Relaxed structures: BP

Superlattices of BP and BAs were built with (001) interfaces. Each has n planes of P and then n of As, and n was varied. Each stands free: its atoms and lattice relaxed, so the two kinds of layer share one in-plane lattice. The two pure crystals are given unstrained, in the same structure.

BP (F-43m), relaxed in BLYP (VASP):
{"group": "F-43m", "cell": {"a": 4.594}, "sites": [["B", "4a", 0, 0, 0], ["P", "4c", 0.25, 0.25, 0.25]]}

B2AsP (P-4m2), 1 + 1 superlattice, relaxed in r2SCAN (our DFT code):
{"group": "P-4m2", "cell": {"a": 3.293, "c": 4.663}, "sites": [["As", "1a", 0, 0, 0], ["B", "2g", 0, 0.5, 0.2624], ["P", "1c", 0.5, 0.5, 0.5]]}

B2AsP (P-4m2), 1 + 1 superlattice, relaxed in BLYP (VASP):
{"group": "P-4m2", "cell": {"a": 3.346, "c": 4.742}, "sites": [["As", "1a", 0, 0, 0], ["B", "2g", 0, 0.5, 0.2638], ["P", "1c", 0.5, 0.5, 0.5]]}

B2AsP (P-4m2), 1 + 1 superlattice, relaxed in r2SCAN+D3(BJ)-ATM (our DFT code):
{"group": "P-4m2", "cell": {"a": 3.283, "c": 4.648}, "sites": [["As", "1a", 0, 0, 0], ["B", "2g", 0, 0.5, 0.2624], ["P", "1c", 0.5, 0.5, 0.5]]}

B2AsP (P-4m2), 2 + 2 superlattice, relaxed in r2SCAN (our DFT code):
{"group": "P-4m2", "cell": {"a": 3.294, "c": 9.326}, "sites": [["As", "2g", 0, 0.5, 0.1296], ["B", "1b", 0.5, 0.5, 0], ["B", "1c", 0.5, 0.5, 0.5], ["B", "2e", 0, 0, 0.261], ["P", "2g", 0, 0.5, 0.6204]]}

B2AsP (P-4m2), 3 + 3 superlattice, relaxed in r2SCAN (our DFT code):
{"group": "P-4m2", "cell": {"a": 3.295, "c": 13.989}, "sites": [["As", "1b", 0.5, 0.5, 0], ["As", "2e", 0, 0, 0.1729], ["B", "2g", 0, 0.5, 0.2605], ["B", "2g", 0, 0.5, 0.5802], ["B", "2g", 0, 0.5, 0.9134], ["P", "1d", 0, 0, 0.5], ["P", "2f", 0.5, 0.5, 0.3396]]}

BAs (F-43m), relaxed in r2SCAN+D3(BJ)-ATM (our DFT code):
{"group": "F-43m", "cell": {"a": 4.769}, "sites": [["As", "4c", 0.25, 0.25, 0.25], ["B", "4a", 0, 0, 0]]}
